Relaxed structures: TiB

Films of TiB with (010) faces were cut to different thicknesses. Each has the bulk's composition, and bare surfaces. The in-plane lattice was held at the bulk's, and all atoms relaxed.

The (010) surface of TiB (Pnma), 4.6 Å film, relaxed in PBEsol (GPAW):
12
Lattice="4.5275 0 0 0 6.0634 0 0 0 16.0338" pbc="T T F"
Ti 0.418 1.063 6.451
Ti 1.845 4.095 6.451
B 2.592 0.202 6.599
B 4.199 3.233 6.599
Ti 2.842 1.957 8.017
B 0.584 2.835 8.017
Ti 3.949 4.989 8.017
B 1.679 5.867 8.017
B 2.592 0.202 9.435
B 4.199 3.233 9.435
Ti 0.418 1.063 9.583
Ti 1.845 4.095 9.583

The (010) surface of TiB (Pnma), 6.1 Å film, relaxed in PBEsol (GPAW):
16
Lattice="4.5275 0 0 0 6.0634 0 0 0 17.5506" pbc="T T F"
Ti 0.443 1.093 6.46
Ti 1.821 4.124 6.46
B 2.633 0.196 6.583
B 4.159 3.228 6.583
Ti 2.816 1.964 8.002
B 0.508 2.842 8.005
Ti 3.975 4.995 8.002
B 1.756 5.874 8.005
B 2.772 0.189 9.545
Ti 0.552 1.068 9.549
B 4.02 3.221 9.545
Ti 1.711 4.1 9.549
B 0.369 2.836 10.968
B 1.895 5.868 10.968
Ti 2.707 1.939 11.091
Ti 4.084 4.971 11.091

The (010) surface of TiB (Pnma), 7.6 Å film, relaxed in PBEsol (GPAW):
20
Lattice="4.5275 0 0 0 6.0634 0 0 0 19.0675" pbc="T T F"
Ti 0.433 1.078 6.454
Ti 1.831 4.11 6.454
B 2.62 0.198 6.581
B 4.171 3.23 6.581
Ti 2.831 1.956 8.011
B 0.524 2.844 8.002
Ti 3.961 4.987 8.011
B 1.739 5.876 8.002
B 2.687 0.172 9.534
Ti 0.539 1.062 9.534
B 4.104 3.203 9.534
Ti 1.725 4.093 9.534
Ti 2.831 1.956 11.056
B 0.524 2.844 11.066
Ti 3.961 4.987 11.056
B 1.739 5.876 11.066
B 2.62 0.198 12.486
B 4.171 3.23 12.486
Ti 0.433 1.078 12.614
Ti 1.831 4.11 12.614

The (010) surface of TiB (Pnma), 9.1 Å film, relaxed in PBEsol (GPAW):
24
Lattice="4.5275 0 0 0 6.0634 0 0 0 20.5844" pbc="T T F"
Ti 0.433 1.077 6.45
Ti 1.831 4.108 6.45
B 2.629 0.205 6.582
B 4.162 3.236 6.582
Ti 2.824 1.965 8.014
B 0.513 2.848 8.001
Ti 3.968 4.996 8.014
B 1.751 5.879 8.001
B 2.705 0.176 9.523
Ti 0.551 1.075 9.547
B 4.086 3.208 9.523
Ti 1.713 4.106 9.547
Ti 2.815 1.957 11.037
Ti 3.976 4.989 11.037
B 0.441 2.856 11.062
B 1.823 5.887 11.062
B 2.777 0.184 12.583
Ti 0.56 1.067 12.571
B 4.014 3.216 12.583
Ti 1.704 4.099 12.571
B 0.366 2.827 14.002
B 1.898 5.859 14.002
Ti 2.696 1.955 14.135
Ti 4.095 4.987 14.135
